Relaxed structures: Pb2CdTe3

One point defect at a time was put into Pb2CdTe3: Cd vacancy; Pb vacancy; Te-on-Pb antisite. The perfect cell has 30 atoms. Its lattice was held, and the atoms relaxed.

A neutral Cd vacancy in Pb2CdTe3 (Immm), 30-atom cell, relaxed in r2SCAN:
{"group": "C2/m", "cell": {"a": 14.962, "b": 13.459, "c": 11.079, "beta": 118.67}, "sites": [["Cd", "4i", 0.0932, 0.5, 0.9005], ["Cd", "4i", 0.1907, 0, 0.2866], ["Pb", "4h", 0, 0.3288, 0.5], ["Pb", "8j", 0.1005, 0.1662, 0.894], ["Pb", "8j", 0.198, 0.3255, 0.3019], ["Te", "2a", 0, 0, 0], ["Te", "4g", 0, 0.3378, 0], ["Te", "4i", 0.0849, 0.5, 0.3834], ["Te", "4i", 0.223, 0, 0.8325], ["Te", "8j", 0.1036, 0.1528, 0.3981], ["Te", "8j", 0.2022, 0.344, 0.7954]]}

A neutral Cd vacancy in Pb2CdTe3 (Immm), 30-atom cell, relaxed in PBEsol:
{"group": "C2/m", "cell": {"a": 14.774, "b": 13.247, "c": 10.933, "beta": 118.86}, "sites": [["Cd", "4i", 0.0912, 0.5, 0.8962], ["Cd", "4i", 0.1952, 0, 0.2913], ["Pb", "4h", 0, 0.3257, 0.5], ["Pb", "8j", 0.1009, 0.1662, 0.8945], ["Pb", "8j", 0.1979, 0.3252, 0.3026], ["Te", "2a", 0, 0, 0], ["Te", "4g", 0, 0.3383, 0], ["Te", "4i", 0.0899, 0.5, 0.3905], ["Te", "4i", 0.2252, 0, 0.8329], ["Te", "8j", 0.1022, 0.1502, 0.3996], ["Te", "8j", 0.201, 0.3452, 0.7965]]}

A neutral Pb vacancy in Pb2CdTe3 (Immm), 30-atom cell, relaxed in r2SCAN:
29
Lattice="6.7461 3.2337 -6.7293 6.7461 3.2337 6.7293 8.9948 -6.4674 0" pbc="T T T"
Te 6.782 3.237 -4.557
Pb 11.234 0.139 -4.46
Pb 13.492 -3.234 -2.27
Pb 13.452 3.29 -2.324
Pb 9.064 -3.277 -2.191
Pb 8.925 3.277 -2.191
Te 4.593 -0.024 -2.096
Te 13.396 0.024 -2.096
Te 8.995 0 -1.993
Te 17.84 0.004 -2.049
Te 15.741 3.234 -0.074
Te 6.666 -3.533 -0.005
Te 11.225 -3.336 0.018
Te 15.759 -3.131 0.018
Cd 11.275 -0.402 0.035
Cd 2.225 -0.12 -0.016
Cd 20.238 0 -0.023
Cd 15.765 0.12 -0.016
Cd 6.715 0.402 0.035
Te 11.323 3.533 -0.005
Te 4.491 0 1.954
Te 8.995 0 1.985
Te 13.499 0 1.954
Te 17.954 -0.003 2.172
Pb 9.018 -3.291 2.283
Pb 13.501 3.095 2.27
Pb 8.972 3.291 2.283
Pb 11.284 -0.056 4.405
Te 6.895 3.23 4.68

A neutral Pb vacancy in Pb2CdTe3 (Immm), 30-atom cell, relaxed in PBEsol:
29
Lattice="6.666 3.1833 -6.6236 6.666 3.1833 6.6236 8.888 -6.3666 0" pbc="T T T"
Te 6.694 3.164 -4.515
Pb 11.088 0.144 -4.382
Pb 13.284 3.226 -2.31
Pb 8.951 -3.221 -2.166
Pb 13.332 -3.183 -2.246
Pb 8.825 3.221 -2.166
Te 4.513 -0.022 -2.039
Te 13.263 0.022 -2.039
Te 17.679 0.004 -2.029
Te 8.888 0 -1.942
Te 15.554 3.183 -0.061
Te 6.602 -3.432 0.002
Te 11.115 -3.302 0.029
Te 15.549 -3.065 0.029
Cd 11.15 -0.377 0.038
Cd 2.182 -0.111 -0.04
Cd 19.998 0 -0.022
Cd 15.594 0.111 -0.04
Cd 6.626 0.377 0.038
Te 11.174 3.432 0.002
Te 4.418 0.045 1.949
Te 13.358 -0.045 1.949
Te 8.888 0 1.964
Te 17.748 0.019 2.109
Pb 8.903 -3.238 2.249
Pb 13.354 3.039 2.242
Pb 8.873 3.238 2.249
Pb 11.158 -0.042 4.314
Te 6.763 3.179 4.595

A neutral Te-on-Pb antisite in Pb2CdTe3 (Immm), 30-atom cell, relaxed in r2SCAN:
30
Lattice="6.7461 3.2337 -6.7293 6.7461 3.2337 6.7293 8.9948 -6.4674 0" pbc="T T T"
Te 6.725 3.186 -4.655
Pb 11.258 -0.037 -4.448
Pb 13.492 -3.234 -2.269
Pb 9 -3.24 -2.238
Pb 8.99 3.24 -2.238
Pb 13.497 3.243 -2.241
Te 4.503 -0.004 -2.104
Te 8.995 0 -2.076
Te 13.486 0.004 -2.104
Te 17.946 -0.007 -1.99
Te 11.206 -3.216 -0.054
Te 6.784 3.216 -0.054
Te 6.75 -3.182 0.014
Cd 2.242 0.007 0.002
Cd 6.745 0.043 -0.012
Cd 11.244 -0.043 -0.012
Cd 15.748 -0.007 0.002
Cd 20.238 0 -0.007
Te 11.239 3.182 0.014
Te 15.741 3.234 -0.014
Te 13.492 -0.209 2.013
Te 4.497 0.209 2.013
Te 8.995 0 2.073
Te 18.011 0.048 2.075
Pb 9.003 -3.211 2.274
Te 13.492 -3.234 2.25
Pb 8.986 3.211 2.274
Pb 13.478 3.27 2.281
Pb 11.238 -0.009 4.488
Te 6.79 3.241 4.739

A neutral Te-on-Pb antisite in Pb2CdTe3 (Immm), 30-atom cell, relaxed in PBEsol:
30
Lattice="6.666 3.1833 -6.6236 6.666 3.1833 6.6236 8.888 -6.3666 0" pbc="T T T"
Te 6.654 3.133 -4.598
Pb 11.12 0.004 -4.373
Pb 13.332 -3.183 -2.255
Pb 8.908 -3.183 -2.218
Pb 8.868 3.183 -2.218
Pb 13.336 3.185 -2.23
Te 4.447 -0.002 -2.045
Te 8.888 0 -2.036
Te 13.329 0.002 -2.045
Te 17.766 -0.006 -1.995
Te 11.11 -3.173 -0.016
Te 6.672 -3.14 0.007
Cd 2.208 -0.002 -0.012
Cd 6.666 0.013 -0.004
Cd 11.11 -0.013 -0.004
Cd 15.568 0.002 -0.012
Cd 19.998 0 0
Te 11.104 3.14 0.007
Te 6.666 3.173 -0.016
Te 15.554 3.183 -0.008
Te 13.343 -0.173 2.005
Te 8.888 0 2.027
Te 17.788 0.051 2.026
Te 4.433 0.173 2.005
Pb 8.893 -3.18 2.248
Te 13.332 -3.183 2.243
Pb 8.883 3.18 2.248
Pb 13.322 3.179 2.25
Pb 11.106 -0.002 4.394
Te 15.564 -3.177 4.629
